Relaxed structures: Ga4Al3P4As3

One point defect at a time was put into Ga4Al3P4As3: Al vacancy (site 1 of 3); As-on-Ga antisite (site 3 of 4). The perfect cell has 42 atoms. Its lattice was held, and the atoms relaxed.

A neutral Al vacancy (site 1 of 3) in Ga4Al3P4As3 (R3m), 42-atom cell, relaxed in r2SCAN:
41
Lattice="0 6.7984 0 -5.8876 3.3992 0 0 -2.2661 22.4475" pbc="T T T"
As -1.963 1.13 0.697
As -3.925 4.531 0.702
As -5.887 7.928 0.697
Al -1.963 1.136 3.161
Al -3.925 4.536 3.167
Al -5.887 7.934 3.161
As -3.925 2.268 4.029
As -0.003 2.271 4.03
As -1.96 5.67 4.03
Al -3.925 2.277 6.503
Al -0.002 2.274 6.504
Al -1.96 5.673 6.504
As -3.925 6.801 7.348
As -5.881 3.412 7.358
As -1.969 3.412 7.358
Ga -5.86 3.43 9.849
Ga -1.99 3.43 9.849
Ga -3.925 6.781 9.835
P -1.965 1.146 10.544
P -5.885 7.945 10.544
P -3.925 4.555 10.642
Al -1.973 1.128 12.919
Al -5.878 7.926 12.919
P -3.925 2.332 13.627
P -5.843 5.626 13.616
P -2.007 5.626 13.616
Ga -3.925 2.27 15.963
Ga -5.869 5.642 15.958
Ga -1.981 5.642 15.958
P -0.002 -0.014 16.766
P -1.961 3.386 16.766
P -3.925 6.785 16.767
Ga -0.005 -0.01 19.131
Ga -1.958 3.39 19.131
Ga -3.925 6.794 19.132
P -1.963 1.126 19.911
P -3.925 4.524 19.903
P -5.887 7.925 19.911
Ga -1.963 1.13 22.273
Ga -3.925 4.529 22.267
Ga 0 4.53 22.273

A neutral Al vacancy (site 1 of 3) in Ga4Al3P4As3 (R3m), 42-atom cell, relaxed in PBEsol (doubtful: it relaxed to a cell whose proportions differ from the given one's by over 8%):
41
Lattice="0 6.7899 0 -5.8802 3.395 0 0 -2.2633 22.3955" pbc="T T T"
As -1.962 1.129 0.684
As -3.92 4.527 0.692
As -5.879 7.919 0.684
Al -1.961 1.133 3.152
Al -3.92 4.529 3.163
Al -5.879 7.922 3.152
As -3.92 2.262 4.033
As -0.004 2.267 4.034
As -1.956 5.661 4.034
Al -3.92 2.266 6.511
Al -0.005 2.269 6.512
Al -1.955 5.664 6.512
As -5.869 3.407 7.379
As -1.971 3.407 7.379
As -3.92 6.783 7.372
Ga -5.834 3.431 9.868
Ga -2.006 3.431 9.868
Ga -3.92 6.745 9.859
P -1.962 1.14 10.534
P -5.878 7.93 10.534
P -3.92 4.541 10.756
Al -1.965 1.128 12.907
Al -5.875 7.918 12.907
P -5.773 5.588 13.545
P -2.067 5.588 13.545
P -3.92 2.392 13.554
Ga -3.92 2.278 15.895
Ga -5.859 5.639 15.889
Ga -1.981 5.639 15.889
P -0.005 -0.01 16.697
P -1.955 3.385 16.697
P -3.92 6.787 16.698
Ga -0.006 -0.007 19.06
Ga -1.954 3.388 19.06
Ga -3.92 6.791 19.061
P -1.961 1.128 19.842
P -3.92 4.522 19.83
P -5.879 7.918 19.842
Ga -1.961 1.131 22.2
Ga -3.92 4.524 22.191
Ga -5.879 7.921 22.2

A neutral As-on-Ga antisite (site 3 of 4) in Ga4Al3P4As3 (R3m), 42-atom cell, relaxed in r2SCAN:
42
Lattice="0 6.7984 0 -5.8876 3.3992 0 0 -2.2661 22.4475" pbc="T T T"
As -1.963 1.133 0.703
As -3.925 4.532 0.703
As 0 4.533 0.721
Al -1.963 1.132 3.153
Al -3.924 4.531 3.153
Al 0 4.532 3.165
As -3.923 2.266 4.014
As 0 2.263 4.011
As -1.965 5.666 4.014
Al -3.924 2.267 6.466
Al 0 2.266 6.461
Al -1.963 5.667 6.466
As 0 0.002 7.312
As -1.961 3.4 7.312
As -3.927 6.799 7.312
Ga 0 0.002 9.76
Ga -1.961 3.398 9.76
Ga -3.927 6.797 9.76
P -1.966 1.131 10.521
P -3.922 4.53 10.521
P 0 4.536 10.521
Al -1.977 1.125 12.886
Al -3.911 4.524 12.886
Al 0 4.549 12.887
P 0 2.266 13.561
P -3.925 2.266 13.658
P -1.963 5.666 13.658
Ga -3.925 2.266 16.024
Ga -1.963 5.665 16.024
As 0 2.266 16.054
P 0 -0.141 16.835
P -2.085 3.47 16.834
P -3.803 6.869 16.834
Ga 0 -0.015 19.188
Ga -1.975 3.407 19.187
Ga -3.912 6.806 19.187
P -1.954 1.138 19.942
P -3.934 4.538 19.942
P 0 4.522 19.942
Ga -1.957 1.136 22.298
Ga -3.931 4.535 22.298
Ga 0 4.526 22.298

A neutral As-on-Ga antisite (site 3 of 4) in Ga4Al3P4As3 (R3m), 42-atom cell, relaxed in PBEsol (doubtful: it relaxed to a cell whose proportions differ from the given one's by over 8%):
42
Lattice="0 6.7899 0 -5.8802 3.395 0 0 -2.2633 22.3955" pbc="T T T"
As -1.96 1.131 0.69
As -3.92 4.526 0.69
As 0 4.527 0.708
Al -1.961 1.13 3.138
Al -3.92 4.525 3.138
Al 0 4.526 3.152
As -3.918 2.263 4.005
As 0 2.259 4.002
As -1.962 5.658 4.005
Al -3.919 2.265 6.455
Al 0 2.263 6.451
Al -1.961 5.66 6.455
As 0 0.002 7.308
As -1.958 3.396 7.308
As -3.922 6.791 7.308
Ga 0 0.002 9.752
Ga -1.959 3.395 9.752
Ga -3.922 6.789 9.752
P -1.962 1.131 10.505
P -3.918 4.526 10.505
P 0 4.529 10.505
Al -1.973 1.125 12.867
Al -3.907 4.52 12.867
Al 0 4.543 12.867
P 0 2.264 13.549
P -3.92 2.264 13.629
P -1.96 5.659 13.629
Ga -3.92 2.263 15.985
As 0 2.263 16.023
Ga -1.96 5.658 15.985
P 0 -0.134 16.787
P -2.075 3.461 16.786
P -3.805 6.856 16.786
Ga 0 -0.013 19.135
Ga -1.971 3.401 19.135
Ga -3.909 6.796 19.135
P -1.952 1.136 19.882
P -3.928 4.531 19.882
P 0 4.517 19.883
Ga -1.954 1.134 22.234
Ga -3.926 4.529 22.234
Ga 0 4.519 22.234
